Relaxed structures: Mg2NbPd3

In Mg2NbPd3, every Pd atom was replaced by Cu, Zn or Ag. Each began in the structure of Mg2NbPd3, and the atoms and the lattice relaxed within its symmetry.

Mg2NbPd3 (P4/mmm), relaxed in PBEsol (our DFT code):
{"group": "P4/mmm", "cell": {"a": 2.905, "c": 11.037}, "sites": [["Mg", "2g", 0, 0, 0.3381], ["Nb", "1a", 0, 0, 0], ["Pd", "1d", 0.5, 0.5, 0.5], ["Pd", "2h", 0.5, 0.5, 0.1736]]}

Mg2NbPd3 (P4/mmm), relaxed in BEEF-vdW (VASP):
{"group": "P4/mmm", "cell": {"a": 2.981, "c": 11.093}, "sites": [["Mg", "2g", 0, 0, 0.3375], ["Nb", "1a", 0, 0, 0], ["Pd", "1d", 0.5, 0.5, 0.5], ["Pd", "2h", 0.5, 0.5, 0.1748]]}

Mg2NbPd3 (P4/mmm), relaxed in AM05 (VASP):
{"group": "P4/mmm", "cell": {"a": 2.904, "c": 11.039}, "sites": [["Mg", "2g", 0, 0, 0.3378], ["Nb", "1a", 0, 0, 0], ["Pd", "1d", 0.5, 0.5, 0.5], ["Pd", "2h", 0.5, 0.5, 0.1729]]}

Mg2NbPd3 (P4/mmm), relaxed in r2SCAN+SOC (our DFT code):
{"group": "P4/mmm", "cell": {"a": 2.939, "c": 10.933}, "sites": [["Mg", "2g", 0, 0, 0.3386], ["Nb", "1a", 0, 0, 0], ["Pd", "1d", 0.5, 0.5, 0.5], ["Pd", "2h", 0.5, 0.5, 0.1762]]}

Mg2NbPd3 (P4/mmm), relaxed in HSE06 (our DFT code):
{"group": "P4/mmm", "cell": {"a": 2.941, "c": 10.91}, "sites": [["Mg", "2g", 0, 0, 0.3379], ["Nb", "1a", 0, 0, 0], ["Pd", "1d", 0.5, 0.5, 0.5], ["Pd", "2h", 0.5, 0.5, 0.1764]]}

Mg2NbCu3 (P4/mmm), relaxed in PBEsol (our DFT code):
{"group": "P4/mmm", "cell": {"a": 2.891, "c": 10.6}, "sites": [["Cu", "1d", 0.5, 0.5, 0.5], ["Cu", "2h", 0.5, 0.5, 0.1681], ["Mg", "2g", 0, 0, 0.3332], ["Nb", "1a", 0, 0, 0]]}

Mg2NbCu3 (P4/mmm), relaxed in BEEF-vdW (VASP):
{"group": "P4/mmm", "cell": {"a": 2.957, "c": 10.727}, "sites": [["Cu", "1d", 0.5, 0.5, 0.5], ["Cu", "2h", 0.5, 0.5, 0.1684], ["Mg", "2g", 0, 0, 0.3326], ["Nb", "1a", 0, 0, 0]]}

Mg2NbCu3 (P4/mmm), relaxed in AM05 (VASP):
{"group": "P4/mmm", "cell": {"a": 2.894, "c": 10.615}, "sites": [["Cu", "1d", 0.5, 0.5, 0.5], ["Cu", "2h", 0.5, 0.5, 0.1673], ["Mg", "2g", 0, 0, 0.3327], ["Nb", "1a", 0, 0, 0]]}

Mg2NbCu3 (P4/mmm), relaxed in r2SCAN+SOC (our DFT code):
{"group": "P4/mmm", "cell": {"a": 2.915, "c": 10.575}, "sites": [["Cu", "1d", 0.5, 0.5, 0.5], ["Cu", "2h", 0.5, 0.5, 0.1694], ["Mg", "2g", 0, 0, 0.3338], ["Nb", "1a", 0, 0, 0]]}

Mg2NbCu3 (P4/mmm), relaxed in HSE06 (our DFT code):
{"group": "P4/mmm", "cell": {"a": 2.938, "c": 10.662}, "sites": [["Cu", "1d", 0.5, 0.5, 0.5], ["Cu", "2h", 0.5, 0.5, 0.1673], ["Mg", "2g", 0, 0, 0.3301], ["Nb", "1a", 0, 0, 0]]}

Mg2NbZn3 (P4/mmm), relaxed in PBEsol (our DFT code):
{"group": "P4/mmm", "cell": {"a": 2.933, "c": 11.376}, "sites": [["Mg", "2g", 0, 0, 0.3322], ["Nb", "1a", 0, 0, 0], ["Zn", "1d", 0.5, 0.5, 0.5], ["Zn", "2h", 0.5, 0.5, 0.1641]]}

Mg2NbZn3 (P4/mmm), relaxed in BEEF-vdW (VASP):
{"group": "P4/mmm", "cell": {"a": 2.985, "c": 11.634}, "sites": [["Mg", "2g", 0, 0, 0.3316], ["Nb", "1a", 0, 0, 0], ["Zn", "1d", 0.5, 0.5, 0.5], ["Zn", "2h", 0.5, 0.5, 0.164]]}

Mg2NbZn3 (P4/mmm), relaxed in AM05 (VASP):
{"group": "P4/mmm", "cell": {"a": 2.932, "c": 11.421}, "sites": [["Mg", "2g", 0, 0, 0.3317], ["Nb", "1a", 0, 0, 0], ["Zn", "1d", 0.5, 0.5, 0.5], ["Zn", "2h", 0.5, 0.5, 0.1635]]}

Mg2NbZn3 (P4/mmm), relaxed in r2SCAN+SOC (our DFT code):
{"group": "P4/mmm", "cell": {"a": 2.958, "c": 11.341}, "sites": [["Mg", "2g", 0, 0, 0.3331], ["Nb", "1a", 0, 0, 0], ["Zn", "1d", 0.5, 0.5, 0.5], ["Zn", "2h", 0.5, 0.5, 0.1654]]}

Mg2NbZn3 (P4/mmm), relaxed in HSE06 (our DFT code):
{"group": "P4/mmm", "cell": {"a": 2.94, "c": 11.803}, "sites": [["Mg", "2g", 0, 0, 0.3303], ["Nb", "1a", 0, 0, 0], ["Zn", "1d", 0.5, 0.5, 0.5], ["Zn", "2h", 0.5, 0.5, 0.1621]]}

Mg2NbAg3 (P4/mmm), relaxed in PBEsol (our DFT code):
{"group": "P4/mmm", "cell": {"a": 2.973, "c": 11.741}, "sites": [["Ag", "1d", 0.5, 0.5, 0.5], ["Ag", "2h", 0.5, 0.5, 0.1705], ["Mg", "2g", 0, 0, 0.3337], ["Nb", "1a", 0, 0, 0]]}

Mg2NbAg3 (P4/mmm), relaxed in BEEF-vdW (VASP):
{"group": "P4/mmm", "cell": {"a": 3.047, "c": 11.944}, "sites": [["Ag", "1d", 0.5, 0.5, 0.5], ["Ag", "2h", 0.5, 0.5, 0.171], ["Mg", "2g", 0, 0, 0.3333], ["Nb", "1a", 0, 0, 0]]}

Mg2NbAg3 (P4/mmm), relaxed in AM05 (VASP):
{"group": "P4/mmm", "cell": {"a": 2.901, "c": 12.308}, "sites": [["Ag", "1d", 0.5, 0.5, 0.5], ["Ag", "2h", 0.5, 0.5, 0.1699], ["Mg", "2g", 0, 0, 0.3332], ["Nb", "1a", 0, 0, 0]]}

Mg2NbAg3 (P4/mmm), relaxed in r2SCAN+SOC (our DFT code):
{"group": "P4/mmm", "cell": {"a": 2.993, "c": 11.837}, "sites": [["Ag", "1d", 0.5, 0.5, 0.5], ["Ag", "2h", 0.5, 0.5, 0.1717], ["Mg", "2g", 0, 0, 0.3341], ["Nb", "1a", 0, 0, 0]]}

Mg2NbAg3 (P4/mmm), relaxed in HSE06 (our DFT code):
{"group": "P4/mmm", "cell": {"a": 3.016, "c": 11.81}, "sites": [["Ag", "1d", 0.5, 0.5, 0.5], ["Ag", "2h", 0.5, 0.5, 0.1705], ["Mg", "2g", 0, 0, 0.3318], ["Nb", "1a", 0, 0, 0]]}

Mg2NbAg3 (P4/mmm), held on the lattice of Mg2NbPd3, relaxed in r2SCAN (our DFT code):
{"group": "P4/mmm", "cell": {"a": 2.939, "c": 10.932}, "sites": [["Ag", "1d", 0.5, 0.5, 0.5], ["Ag", "2h", 0.5, 0.5, 0.1789], ["Mg", "2g", 0, 0, 0.3377], ["Nb", "1a", 0, 0, 0]]}

Mg2NbAg3 (P4/mmm), held on the lattice of Mg2NbPd3, relaxed in PBEsol (our DFT code):
{"group": "P4/mmm", "cell": {"a": 2.905, "c": 11.036}, "sites": [["Ag", "1d", 0.5, 0.5, 0.5], ["Ag", "2h", 0.5, 0.5, 0.1768], ["Mg", "2g", 0, 0, 0.337], ["Nb", "1a", 0, 0, 0]]}

Mg2NbAg3 (P4/mmm), held on the lattice of Mg2NbPd3, relaxed in BEEF-vdW (VASP):
{"group": "P4/mmm", "cell": {"a": 2.981, "c": 11.09}, "sites": [["Ag", "1d", 0.5, 0.5, 0.5], ["Ag", "2h", 0.5, 0.5, 0.1777], ["Mg", "2g", 0, 0, 0.3369], ["Nb", "1a", 0, 0, 0]]}

Mg2NbAg3 (P4/mmm), held on the lattice of Mg2NbPd3, relaxed in AM05 (VASP):
{"group": "P4/mmm", "cell": {"a": 2.903, "c": 11.045}, "sites": [["Ag", "1d", 0.5, 0.5, 0.5], ["Ag", "2h", 0.5, 0.5, 0.1761], ["Mg", "2g", 0, 0, 0.3367], ["Nb", "1a", 0, 0, 0]]}

Mg2NbAg3 (P4/mmm), held on the lattice of Mg2NbPd3, relaxed in r2SCAN+SOC (our DFT code):
{"group": "P4/mmm", "cell": {"a": 2.939, "c": 10.93}, "sites": [["Ag", "1d", 0.5, 0.5, 0.5], ["Ag", "2h", 0.5, 0.5, 0.1789], ["Mg", "2g", 0, 0, 0.3377], ["Nb", "1a", 0, 0, 0]]}

Mg2NbAg3 (P4/mmm), held on the lattice of Mg2NbPd3, relaxed in HSE06 (our DFT code):
{"group": "P4/mmm", "cell": {"a": 2.941, "c": 10.914}, "sites": [["Ag", "1d", 0.5, 0.5, 0.5], ["Ag", "2h", 0.5, 0.5, 0.1783], ["Mg", "2g", 0, 0, 0.3364], ["Nb", "1a", 0, 0, 0]]}
